Relaxed structures: BaPd2P2

The crystal structure of BaPd2P2 was changed from P4/mmm to I4/mmm or C2/m. The composition was held, and the atoms and the lattice relaxed within each structure's symmetry.

BaPd2P2 (P4/mmm), relaxed in PBEsol (VASP):
{"group": "P4/mmm", "cell": {"a": 4.22, "c": 5.612}, "sites": [["Ba", "1a", 0, 0, 0], ["P", "2h", 0.5, 0.5, 0.2848], ["Pd", "2e", 0, 0.5, 0.5]]}

BaPd2P2 (P4/mmm), relaxed in PBE (GPAW):
{"group": "P4/mmm", "cell": {"a": 4.298, "c": 5.74}, "sites": [["Ba", "1a", 0, 0, 0], ["P", "2h", 0.5, 0.5, 0.2886], ["Pd", "2e", 0, 0.5, 0.5]]}

BaPd2P2 (P4/mmm), relaxed in rev-vdW-DF2 (CP2K):
{"group": "P4/mmm", "cell": {"a": 4.295, "c": 5.671}, "sites": [["Ba", "1a", 0, 0, 0], ["P", "2h", 0.5, 0.5, 0.2826], ["Pd", "2e", 0, 0.5, 0.5]]}

BaPd2P2 (I4/mmm), started as I4/mmm, relaxed in PBE (GPAW):
{"group": "I4/mmm", "cell": {"a": 4.409, "c": 9.96}, "sites": [["Ba", "2a", 0, 0, 0], ["P", "4e", 0, 0, 0.382], ["Pd", "4d", 0, 0.5, 0.25]]}

BaPd2P2 (I4/mmm), started as I4/mmm, relaxed in r2SCAN (VASP):
{"group": "I4/mmm", "cell": {"a": 4.392, "c": 9.838}, "sites": [["Ba", "2a", 0, 0, 0], ["P", "4e", 0, 0, 0.3841], ["Pd", "4d", 0, 0.5, 0.25]]}

BaPd2P2 (I4/mmm), started as I4/mmm, relaxed in rev-vdW-DF2 (CP2K):
{"group": "I4/mmm", "cell": {"a": 4.401, "c": 9.986}, "sites": [["Ba", "2a", 0, 0, 0], ["P", "4e", 0, 0, 0.3797], ["Pd", "4d", 0, 0.5, 0.25]]}

BaPd2P2 (I4/mmm), started as C2/m, relaxed in PBEsol (VASP):
{"group": "I4/mmm", "cell": {"a": 4.348, "c": 19.781}, "sites": [["Ba", "4e", 0, 0, 0.1258], ["P", "4d", 0, 0.5, 0.25], ["P", "4e", 0, 0, 0.4349], ["Pd", "4c", 0, 0.5, 0], ["Pd", "4e", 0, 0, 0.3038]]}

BaPd2P2 (I4/mmm), started as C2/m, relaxed in PBE (GPAW):
{"group": "I4/mmm", "cell": {"a": 4.433, "c": 20.241}, "sites": [["Ba", "4e", 0, 0, 0.3741], ["P", "4d", 0, 0.5, 0.25], ["P", "4e", 0, 0, 0.0637], ["Pd", "4c", 0, 0.5, 0], ["Pd", "4e", 0, 0, 0.1982]]}

BaPd2P2 (I4/mmm), started as C2/m, relaxed in r2SCAN (VASP):
{"group": "I4/mmm", "cell": {"a": 4.429, "c": 20.188}, "sites": [["Ba", "4e", 0, 0, 0.374], ["P", "4d", 0, 0.5, 0.25], ["P", "4e", 0, 0, 0.0614], ["Pd", "4c", 0, 0.5, 0], ["Pd", "4e", 0, 0, 0.2026]]}

BaPd2P2 (I4/mmm), started as C2/m, relaxed in rev-vdW-DF2 (CP2K):
{"group": "I4/mmm", "cell": {"a": 4.431, "c": 20.095}, "sites": [["Ba", "4e", 0, 0, 0.1252], ["P", "4d", 0, 0.5, 0.25], ["P", "4e", 0, 0, 0.4344], ["Pd", "4c", 0, 0.5, 0], ["Pd", "4e", 0, 0, 0.3025]]}
